HfSHBr (R3m)

The starting structure is a calculated one from the Alexandria database (agm005189475).

VASP relaxed the cell in HSE06+D3, with PBE PAW potentials (H, S, Br, Hf_pv), a 520 eV cutoff, Gaussian smearing of 0.02 eV, 25% exact exchange screened at 0.2 1/Å, Pulay mixing, and energies, forces and stresses corrected to twice the k-points along each axis by r2SCAN's change. A copy was also relaxed with r2SCAN+D3(BJ) (VASP) and the machine-learned potential MACE-MPA-0+D3(BJ).

Computing times, on virtual CPUs of a shared Intel Xeon server
Method | k-points | One run
HSE06+D3 (VASP) | 4×4×4 | not given
r2SCAN+D3(BJ) (VASP) | 9×9×9 | not given
GLLB-SC (GPAW) | 9×9×9 | 2.1 min on 2 CPUs
MS1 (VASP) | 9×9×9 | not given
MACE-MPA-0+D3(BJ) | n/a | under 1 s on 1 CPU
One run is the wall time to compute the 4-atom cell from scratch, at fixed geometry with those k-points, plus any analysis of its bands, orbitals and charges, which differs between methods. Semilocal runs correct the energies, forces and stresses of HSE06+D3 (VASP) for a coarse k-mesh, and a single run's time leaves them out.

The formation energy's elemental references include the Br2 molecule and the S8 molecule. HSE06+D3 (VASP): In tests on layered crystals, this functional mostly had a layer's own lattice within 1%, but put the layers 2 to 3% too far apart. The HSE06+D3 k-mesh is coarse, which can put its gap about 0.05 eV off.

Band gap (eV): HSE06+D3 gives 3.13, r2SCAN+D3(BJ) gives 2.58
Formation energy (eV/atom): r2SCAN+D3(BJ) gives −1.477, MACE-MPA-0+D3(BJ) gives −1.407
Volume per atom (Å³): HSE06+D3 gives 17.69, r2SCAN+D3(BJ) gives 17.54, MACE-MPA-0+D3(BJ) gives 17.99
Bulk modulus (GPa): MACE-MPA-0+D3(BJ) gives 67
Harmonic-mean electron mass (m_e): HSE06+D3 gives 0.722, r2SCAN+D3(BJ) gives 0.770

In HSE06+D3 the gap is indirect.

At 0 K, rev-vdW-DF2 in the program VASP finds no imaginary vibration at the zone centre.

The crystal is trigonal (R3m). Its primitive cell in POSCAR format:
HfSHBr
1.0
3.4955 0 0
-1.7478 -3.0272 0
0 2.0182 -6.6869
H S Br Hf
1 1 1 1
Direct
0.3405 0.6811 0.0216
0.59 0.1801 0.7701
0.7629 0.5258 0.2886
0.9999 0.9999 0.9998